Relaxed structures: Hf3TiS5Se3

Sheets with different numbers of (001) layers were taken from layered Hf3TiS5Se3, stacked as in the bulk. Indices refer to the conventional cell of the ordered crystal (Cm). On the hexagonal axes of the simpler crystal in which S and Se aren't told apart, (001) is of the type {0001}. Each sheet stands free in vacuum, and its atoms and in-plane lattice relaxed.

A sheet of Hf3TiS5Se3 (Cm), 1 layer, relaxed in rVV10:
12
Lattice="7.3298 -0.0029 0 -3.6639 6.351 0 0 0 16.1055" pbc="T T F"
S 3.664 2.121 6.503
S 1.873 5.305 6.534
S 0.002 2.039 6.561
S -1.909 5.327 6.579
Hf 1.836 3.204 7.902
Hf 0.038 6.337 7.914
Ti 0.043 0.056 8.003
Hf 5.49 3.154 7.959
S 5.531 1.024 9.374
Se 1.766 1.017 9.575
Se 0.007 4.241 9.605
Se 3.654 4.264 9.582

A sheet of Hf3TiS5Se3 (Cm), 2 layers, relaxed in rVV10:
24
Lattice="7.3284 0.0004 0 -3.6603 6.3489 0 0 0 22.0763" pbc="T T F"
S -0.002 2.056 6.541
S 3.663 2.119 6.494
S 1.884 5.323 6.539
S -1.909 5.337 6.577
Hf 3.698 0.005 7.93
Hf 5.51 3.144 7.932
Hf 1.815 3.188 7.878
Ti -3.627 6.335 8.014
S 5.52 1.045 9.384
Se 1.772 1.037 9.563
Se 0.006 4.232 9.595
Se 3.654 4.294 9.563
S -0.004 2.063 12.527
S 3.657 2.121 12.481
S 1.879 5.322 12.527
S -1.906 5.335 12.554
Hf 3.688 0.015 13.931
Hf 5.498 3.146 13.93
Hf 1.818 3.182 13.888
Ti -3.645 6.337 13.941
S 5.524 1.043 15.358
Se 1.763 1.034 15.55
Se -0.002 4.235 15.587
Se 3.653 4.306 15.55
